Fe3Pt4Ga (Pmmm)

Fe3Pt4Ga was derived from Fe3Pt4Al (Pmmm) by replacing Al by Ga.

Method
PBEsol: plane-wave DFT (VASP), gave the structure
HSE06: hybrid DFT (our DFT code), at the PBEsol geometry

Computing times, on virtual CPUs of a shared AMD EPYC server
Method | k-points | One run
PBEsol (VASP) | 11×10×5 | not given
r2SCAN (our DFT code) | 11×10×5 | 1.7 min on 2 CPUs
HSE06 (our DFT code) | 9×8×4 | 2.5 min on 12 CPUs
HISS (our DFT code) | 9×8×4 | 89 s on 12 CPUs
PBEsol+DMFT (w2dynamics) | 10×10×4 | not given
One run is the wall time to compute the 8-atom cell from scratch, at fixed geometry with those k-points, plus any analysis of its bands, orbitals and charges, which differs between methods. DMFT's k-points and times are for primitive cells, which can have fewer atoms, and one run covers its bands and all the iterations of its loop.

The anisotropy is the energy with the spins across an axis, as a mean over such directions, less that with them along it. Here that axis is the orthorhombic axis of 7.69 Å. It is the spin-orbit part alone, with no dipolar or shape energy, for a perfectly ordered crystal at 0 K, from the magnetic force theorem on a finer k-mesh than the one listed (in the first method, 18×17×9). In tests on 17 metals, PBEsol gave the measured sign for 16, but came within a factor of two for only 10. HSE06 tends to make a metal's bands too wide and its moments too large, so a GGA is often nearer to measurement. Bulk Fe3Pt4Ga was computed with parallel spins. At its relaxed geometry under PBEsol, one antiparallel start ends about 90 meV per magnetic atom higher, and no other order was tried. The k-mesh alone can make changes of about 3% in the density of states, so its trend here is hardly resolved.

Structure
The crystal is orthorhombic (Pmmm). Its primitive cell in extended XYZ format, in Å:
8
Lattice="3.6889 0 0 0 3.8584 0 0 0 7.6938" pbc="T T T"
Ga 0 0 3.847
Fe 0 0 0
Fe 0 1.929 1.826
Fe 0 1.929 5.868
Pt 1.844 1.929 0
Pt 1.844 1.929 3.847
Pt 1.844 0 1.898
Pt 1.844 0 5.796

Properties
Property | Method and value
Formation energy (eV/atom) | PBEsol gives −0.302
Spin moment per atom (μB) | PBEsol gives 1.21, HSE06 gives 1.39
Volume per atom (Å³) | PBEsol gives 13.69
Magnetocrystalline anisotropy (positive for an easy axis), in meV/atom | PBEsol gives −0.400

It has no band gap in PBEsol, and the states at the Fermi level are mainly Fe d and Pt d. It has none in HSE06 or HISS either. r2SCAN in our DFT code disagrees on the magnetocrystalline anisotropy (positive for an easy axis), giving 0.029 meV/atom. LDA in our DFT code disagrees on the magnetocrystalline anisotropy (positive for an easy axis), giving −0.563 meV/atom. Dynamical mean-field theory (PBEsol+DMFT in w2dynamics; U = 6.6 eV and J = 0.82 eV on Fe d) describes the paramagnet at 600 K. Such results depend on U and J. The paramagnet is a bad metal, in which d electrons of Fe scatter too strongly to form quasiparticles, so it has no mass enhancement. It has unscreened d moments of up to 2.6 μB.

Stability
At 0 K, PBEsol in our DFT code finds no imaginary vibration at the zone centre.